Relaxed structures: Ti3InN

A uniaxial stress strained Ti3InN along [110]. Positive strain is tensile. Indices refer to the conventional cell of the ordered crystal (Pm-3m). The atoms and the rest of the lattice relaxed, so that the only stress is the imposed one.

Ti3InN (Pm-3m), +0.75% uniaxial strain along [110], relaxed in PBEsol (VASP):
{"group": "Cmmm", "cell": {"a": 5.888, "b": 5.914, "c": 4.11}, "sites": [["In", "2a", 0, 0, 0], ["N", "2c", 0, 0.5, 0.5], ["Ti", "2b", 0, 0.5, 0], ["Ti", "4f", 0.25, 0.25, 0.5]]}

Ti3InN (Pm-3m), +1.5% uniaxial strain along [110], relaxed in PBEsol (VASP):
{"group": "Cmmm", "cell": {"a": 5.863, "b": 5.958, "c": 4.104}, "sites": [["In", "2a", 0, 0, 0], ["N", "2c", 0, 0.5, 0.5], ["Ti", "2b", 0, 0.5, 0], ["Ti", "4f", 0.25, 0.25, 0.5]]}

Ti3InN (Pm-3m), +2.25% uniaxial strain along [110], relaxed in PBEsol (VASP):
{"group": "Cmmm", "cell": {"a": 5.855, "b": 6.002, "c": 4.09}, "sites": [["In", "2a", 0, 0, 0], ["N", "2c", 0, 0.5, 0.5], ["Ti", "2b", 0, 0.5, 0], ["Ti", "4f", 0.25, 0.25, 0.5]]}

Ti3InN (Pm-3m), +2.25% uniaxial strain along [110], other dimensions held, relaxed in PBEsol (VASP):
{"group": "Cmmm", "cell": {"a": 5.87, "b": 6.002, "c": 4.151}, "sites": [["In", "2a", 0, 0, 0], ["N", "2c", 0, 0.5, 0.5], ["Ti", "2b", 0, 0.5, 0], ["Ti", "4f", 0.25, 0.25, 0.5]]}
